Relaxed structures: BaIn6Al2

In BaIn6Al2, every Al atom was replaced by Si, Sn or Pb. Each began in the structure of BaIn6Al2, and the atoms and the lattice relaxed within its symmetry.

BaIn6Al2 (P4/mmm), unstable to distortion according to a learned potential, relaxed in r2SCAN (our DFT code) (doubtful: the k-mesh, or the interpolation on it, may be too coarse):
{"group": "P4/mmm", "cell": {"a": 4.723, "c": 10.755}, "sites": [["Al", "2h", 0.5, 0.5, 0.1244], ["Ba", "1a", 0, 0, 0], ["In", "1b", 0, 0, 0.5], ["In", "1d", 0.5, 0.5, 0.5], ["In", "4i", 0, 0.5, 0.279]]}

BaIn6Al2 (P4/mmm), unstable to distortion according to a learned potential, relaxed in PBEsol (our DFT code) (doubtful: the k-mesh, or the interpolation on it, may be too coarse):
{"group": "P4/mmm", "cell": {"a": 4.66, "c": 10.71}, "sites": [["Al", "2h", 0.5, 0.5, 0.1231], ["Ba", "1a", 0, 0, 0], ["In", "1b", 0, 0, 0.5], ["In", "1d", 0.5, 0.5, 0.5], ["In", "4i", 0, 0.5, 0.2787]]}

BaIn6Al2 (P4/mmm), unstable to distortion according to a learned potential, relaxed in optPBE-vdW (VASP) (doubtful: the k-mesh, or the interpolation on it, may be too coarse):
{"group": "P4/mmm", "cell": {"a": 4.721, "c": 11.39}, "sites": [["Al", "2h", 0.5, 0.5, 0.1169], ["Ba", "1a", 0, 0, 0], ["In", "1b", 0, 0, 0.5], ["In", "1d", 0.5, 0.5, 0.5], ["In", "4i", 0, 0.5, 0.2709]]}

BaIn6Al2 (P4/mmm), unstable to distortion according to a learned potential, relaxed in r2SCAN+SOC (our DFT code) (doubtful: the k-mesh, or the interpolation on it, may be too coarse):
{"group": "P4/mmm", "cell": {"a": 4.723, "c": 10.74}, "sites": [["Al", "2h", 0.5, 0.5, 0.1244], ["Ba", "1a", 0, 0, 0], ["In", "1b", 0, 0, 0.5], ["In", "1d", 0.5, 0.5, 0.5], ["In", "4i", 0, 0.5, 0.279]]}

BaIn6Al2 (P4/mmm), unstable to distortion according to a learned potential, relaxed in HSE03+SOC (our DFT code) (doubtful: the k-mesh, or the interpolation on it, may be too coarse):
{"group": "P4/mmm", "cell": {"a": 4.734, "c": 10.801}, "sites": [["Al", "2h", 0.5, 0.5, 0.1237], ["Ba", "1a", 0, 0, 0], ["In", "1b", 0, 0, 0.5], ["In", "1d", 0.5, 0.5, 0.5], ["In", "4i", 0, 0.5, 0.2783]]}

BaIn6Al2 (P4/mmm), unstable to distortion according to a learned potential, relaxed in HSE06 (our DFT code) (doubtful: the k-mesh, or the interpolation on it, may be too coarse):
{"group": "P4/mmm", "cell": {"a": 4.729, "c": 10.795}, "sites": [["Al", "2h", 0.5, 0.5, 0.124], ["Ba", "1a", 0, 0, 0], ["In", "1b", 0, 0, 0.5], ["In", "1d", 0.5, 0.5, 0.5], ["In", "4i", 0, 0.5, 0.2784]]}

BaIn6Al2 (P4/mmm), unstable to distortion according to a learned potential, relaxed in LDA (SIESTA) (doubtful: the k-mesh, or the interpolation on it, may be too coarse):
{"group": "P4/mmm", "cell": {"a": 4.608, "c": 10.605}, "sites": [["Al", "2h", 0.5, 0.5, 0.1231], ["Ba", "1a", 0, 0, 0], ["In", "1b", 0, 0, 0.5], ["In", "1d", 0.5, 0.5, 0.5], ["In", "4i", 0, 0.5, 0.279]]}

BaIn6Si2 (P4/mmm), relaxed in PBEsol (our DFT code) (doubtful: the k-mesh, or the interpolation on it, may be too coarse):
{"group": "P4/mmm", "cell": {"a": 4.651, "c": 10.464}, "sites": [["Ba", "1a", 0, 0, 0], ["In", "1b", 0, 0, 0.5], ["In", "1d", 0.5, 0.5, 0.5], ["In", "4i", 0, 0.5, 0.2742], ["Si", "2h", 0.5, 0.5, 0.1106]]}

BaIn6Si2 (P4/mmm), relaxed in optPBE-vdW (VASP) (doubtful: the k-mesh, or the interpolation on it, may be too coarse):
{"group": "P4/mmm", "cell": {"a": 4.754, "c": 10.979}, "sites": [["Ba", "1a", 0, 0, 0], ["In", "1b", 0, 0, 0.5], ["In", "1d", 0.5, 0.5, 0.5], ["In", "4i", 0, 0.5, 0.2714], ["Si", "2h", 0.5, 0.5, 0.1064]]}

BaIn6Si2 (P4/mmm), relaxed in r2SCAN+SOC (our DFT code) (doubtful: the k-mesh, or the interpolation on it, may be too coarse):
{"group": "P4/mmm", "cell": {"a": 4.695, "c": 10.605}, "sites": [["Ba", "1a", 0, 0, 0], ["In", "1b", 0, 0, 0.5], ["In", "1d", 0.5, 0.5, 0.5], ["In", "4i", 0, 0.5, 0.2749], ["Si", "2h", 0.5, 0.5, 0.109]]}

BaIn6Si2 (P4/mmm), relaxed in HSE03+SOC (our DFT code) (doubtful: the k-mesh, or the interpolation on it, may be too coarse):
{"group": "P4/mmm", "cell": {"a": 4.711, "c": 10.623}, "sites": [["Ba", "1a", 0, 0, 0], ["In", "1b", 0, 0, 0.5], ["In", "1d", 0.5, 0.5, 0.5], ["In", "4i", 0, 0.5, 0.2736], ["Si", "2h", 0.5, 0.5, 0.1091]]}

BaIn6Si2 (P4/mmm), relaxed in HSE06 (our DFT code) (doubtful: the k-mesh, or the interpolation on it, may be too coarse):
{"group": "P4/mmm", "cell": {"a": 4.71, "c": 10.6}, "sites": [["Ba", "1a", 0, 0, 0], ["In", "1b", 0, 0, 0.5], ["In", "1d", 0.5, 0.5, 0.5], ["In", "4i", 0, 0.5, 0.2736], ["Si", "2h", 0.5, 0.5, 0.1092]]}

BaIn6Si2 (P4/mmm), relaxed in LDA (SIESTA) (doubtful: the k-mesh, or the interpolation on it, may be too coarse):
{"group": "P4/mmm", "cell": {"a": 4.612, "c": 10.348}, "sites": [["Ba", "1a", 0, 0, 0], ["In", "1b", 0, 0, 0.5], ["In", "1d", 0.5, 0.5, 0.5], ["In", "4i", 0, 0.5, 0.2753], ["Si", "2h", 0.5, 0.5, 0.1115]]}

BaIn6Sn2 (P4/mmm), relaxed in PBEsol (our DFT code) (doubtful: the k-mesh, or the interpolation on it, may be too coarse):
{"group": "P4/mmm", "cell": {"a": 4.756, "c": 11.362}, "sites": [["Ba", "1a", 0, 0, 0], ["In", "1b", 0, 0, 0.5], ["In", "1d", 0.5, 0.5, 0.5], ["In", "4i", 0, 0.5, 0.2958], ["Sn", "2h", 0.5, 0.5, 0.1267]]}

BaIn6Sn2 (P4/mmm), relaxed in optPBE-vdW (VASP) (doubtful: the k-mesh, or the interpolation on it, may be too coarse):
{"group": "P4/mmm", "cell": {"a": 4.898, "c": 11.738}, "sites": [["Ba", "1a", 0, 0, 0], ["In", "1b", 0, 0, 0.5], ["In", "1d", 0.5, 0.5, 0.5], ["In", "4i", 0, 0.5, 0.2935], ["Sn", "2h", 0.5, 0.5, 0.1255]]}

BaIn6Sn2 (P4/mmm), relaxed in r2SCAN+SOC (our DFT code) (doubtful: the k-mesh, or the interpolation on it, may be too coarse):
{"group": "P4/mmm", "cell": {"a": 4.798, "c": 11.532}, "sites": [["Ba", "1a", 0, 0, 0], ["In", "1b", 0, 0, 0.5], ["In", "1d", 0.5, 0.5, 0.5], ["In", "4i", 0, 0.5, 0.2959], ["Sn", "2h", 0.5, 0.5, 0.1266]]}

BaIn6Sn2 (P4/mmm), relaxed in HSE03+SOC (our DFT code) (doubtful: the k-mesh, or the interpolation on it, may be too coarse):
{"group": "P4/mmm", "cell": {"a": 4.836, "c": 11.504}, "sites": [["Ba", "1a", 0, 0, 0], ["In", "1b", 0, 0, 0.5], ["In", "1d", 0.5, 0.5, 0.5], ["In", "4i", 0, 0.5, 0.2947], ["Sn", "2h", 0.5, 0.5, 0.1264]]}

BaIn6Sn2 (P4/mmm), relaxed in HSE06 (our DFT code) (doubtful: the k-mesh, or the interpolation on it, may be too coarse):
{"group": "P4/mmm", "cell": {"a": 4.836, "c": 11.472}, "sites": [["Ba", "1a", 0, 0, 0], ["In", "1b", 0, 0, 0.5], ["In", "1d", 0.5, 0.5, 0.5], ["In", "4i", 0, 0.5, 0.2943], ["Sn", "2h", 0.5, 0.5, 0.1263]]}

BaIn6Sn2 (P4/mmm), relaxed in LDA (SIESTA) (doubtful: the k-mesh, or the interpolation on it, may be too coarse):
{"group": "P4/mmm", "cell": {"a": 4.684, "c": 11.368}, "sites": [["Ba", "1a", 0, 0, 0], ["In", "1b", 0, 0, 0.5], ["In", "1d", 0.5, 0.5, 0.5], ["In", "4i", 0, 0.5, 0.2978], ["Sn", "2h", 0.5, 0.5, 0.1267]]}

BaIn6Pb2 (P4/mmm), relaxed in PBEsol (our DFT code) (doubtful: the k-mesh, or the interpolation on it, may be too coarse):
{"group": "P4/mmm", "cell": {"a": 4.706, "c": 11.974}, "sites": [["Ba", "1a", 0, 0, 0], ["In", "1b", 0, 0, 0.5], ["In", "1d", 0.5, 0.5, 0.5], ["In", "4i", 0, 0.5, 0.3051], ["Pb", "2h", 0.5, 0.5, 0.1312]]}

BaIn6Pb2 (P4/mmm), relaxed in optPBE-vdW (VASP) (doubtful: the k-mesh, or the interpolation on it, may be too coarse):
{"group": "P4/mmm", "cell": {"a": 4.751, "c": 12.83}, "sites": [["Ba", "1a", 0, 0, 0], ["In", "1b", 0, 0, 0.5], ["In", "1d", 0.5, 0.5, 0.5], ["In", "4i", 0, 0.5, 0.2952], ["Pb", "2h", 0.5, 0.5, 0.1261]]}

BaIn6Pb2 (P4/mmm), relaxed in r2SCAN+SOC (our DFT code) (doubtful: the k-mesh, or the interpolation on it, may be too coarse):
{"group": "P4/mmm", "cell": {"a": 4.742, "c": 12.15}, "sites": [["Ba", "1a", 0, 0, 0], ["In", "1b", 0, 0, 0.5], ["In", "1d", 0.5, 0.5, 0.5], ["In", "4i", 0, 0.5, 0.3051], ["Pb", "2h", 0.5, 0.5, 0.1324]]}

BaIn6Pb2 (P4/mmm), relaxed in HSE03+SOC (our DFT code) (doubtful: the k-mesh, or the interpolation on it, may be too coarse):
{"group": "P4/mmm", "cell": {"a": 4.773, "c": 12.174}, "sites": [["Ba", "1a", 0, 0, 0], ["In", "1b", 0, 0, 0.5], ["In", "1d", 0.5, 0.5, 0.5], ["In", "4i", 0, 0.5, 0.3042], ["Pb", "2h", 0.5, 0.5, 0.1312]]}

BaIn6Pb2 (P4/mmm), relaxed in HSE06 (our DFT code) (doubtful: the k-mesh, or the interpolation on it, may be too coarse):
{"group": "P4/mmm", "cell": {"a": 4.784, "c": 12.086}, "sites": [["Ba", "1a", 0, 0, 0], ["In", "1b", 0, 0, 0.5], ["In", "1d", 0.5, 0.5, 0.5], ["In", "4i", 0, 0.5, 0.3037], ["Pb", "2h", 0.5, 0.5, 0.1315]]}

BaIn6Pb2 (P4/mmm), relaxed in LDA (SIESTA) (doubtful: the k-mesh, or the interpolation on it, may be too coarse):
{"group": "P4/mmm", "cell": {"a": 4.649, "c": 11.886}, "sites": [["Ba", "1a", 0, 0, 0], ["In", "1b", 0, 0, 0.5], ["In", "1d", 0.5, 0.5, 0.5], ["In", "4i", 0, 0.5, 0.3061], ["Pb", "2h", 0.5, 0.5, 0.1314]]}

BaIn6Si2 (P4/mmm), held on the lattice of BaIn6Al2, relaxed in r2SCAN (our DFT code) (doubtful: the k-mesh, or the interpolation on it, may be too coarse):
{"group": "P4/mmm", "cell": {"a": 4.723, "c": 10.755}, "sites": [["Ba", "1a", 0, 0, 0], ["In", "1b", 0, 0, 0.5], ["In", "1d", 0.5, 0.5, 0.5], ["In", "4i", 0, 0.5, 0.2743], ["Si", "2h", 0.5, 0.5, 0.108]]}

BaIn6Si2 (P4/mmm), held on the lattice of BaIn6Al2, relaxed in PBEsol (our DFT code) (doubtful: the k-mesh, or the interpolation on it, may be too coarse):
{"group": "P4/mmm", "cell": {"a": 4.66, "c": 10.711}, "sites": [["Ba", "1a", 0, 0, 0], ["In", "1b", 0, 0, 0.5], ["In", "1d", 0.5, 0.5, 0.5], ["In", "4i", 0, 0.5, 0.2738], ["Si", "2h", 0.5, 0.5, 0.1089]]}

BaIn6Si2 (P4/mmm), held on the lattice of BaIn6Al2, relaxed in optPBE-vdW (VASP) (doubtful: the k-mesh, or the interpolation on it, may be too coarse):
{"group": "P4/mmm", "cell": {"a": 4.726, "c": 11.366}, "sites": [["Ba", "1a", 0, 0, 0], ["In", "1b", 0, 0, 0.5], ["In", "1d", 0.5, 0.5, 0.5], ["In", "4i", 0, 0.5, 0.2687], ["Si", "2h", 0.5, 0.5, 0.1036]]}

BaIn6Si2 (P4/mmm), held on the lattice of BaIn6Al2, relaxed in r2SCAN+SOC (our DFT code) (doubtful: the k-mesh, or the interpolation on it, may be too coarse):
{"group": "P4/mmm", "cell": {"a": 4.723, "c": 10.74}, "sites": [["Ba", "1a", 0, 0, 0], ["In", "1b", 0, 0, 0.5], ["In", "1d", 0.5, 0.5, 0.5], ["In", "4i", 0, 0.5, 0.2743], ["Si", "2h", 0.5, 0.5, 0.1081]]}

BaIn6Si2 (P4/mmm), held on the lattice of BaIn6Al2, relaxed in HSE03+SOC (our DFT code) (doubtful: the k-mesh, or the interpolation on it, may be too coarse):
{"group": "P4/mmm", "cell": {"a": 4.734, "c": 10.802}, "sites": [["Ba", "1a", 0, 0, 0], ["In", "1b", 0, 0, 0.5], ["In", "1d", 0.5, 0.5, 0.5], ["In", "4i", 0, 0.5, 0.2731], ["Si", "2h", 0.5, 0.5, 0.1079]]}

BaIn6Si2 (P4/mmm), held on the lattice of BaIn6Al2, relaxed in HSE06 (our DFT code) (doubtful: the k-mesh, or the interpolation on it, may be too coarse):
{"group": "P4/mmm", "cell": {"a": 4.729, "c": 10.796}, "sites": [["Ba", "1a", 0, 0, 0], ["In", "1b", 0, 0, 0.5], ["In", "1d", 0.5, 0.5, 0.5], ["In", "4i", 0, 0.5, 0.2732], ["Si", "2h", 0.5, 0.5, 0.1078]]}

BaIn6Si2 (P4/mmm), held on the lattice of BaIn6Al2, relaxed in LDA (SIESTA) (doubtful: the k-mesh, or the interpolation on it, may be too coarse):
{"group": "P4/mmm", "cell": {"a": 4.608, "c": 10.605}, "sites": [["Ba", "1a", 0, 0, 0], ["In", "1b", 0, 0, 0.5], ["In", "1d", 0.5, 0.5, 0.5], ["In", "4i", 0, 0.5, 0.2751], ["Si", "2h", 0.5, 0.5, 0.1096]]}
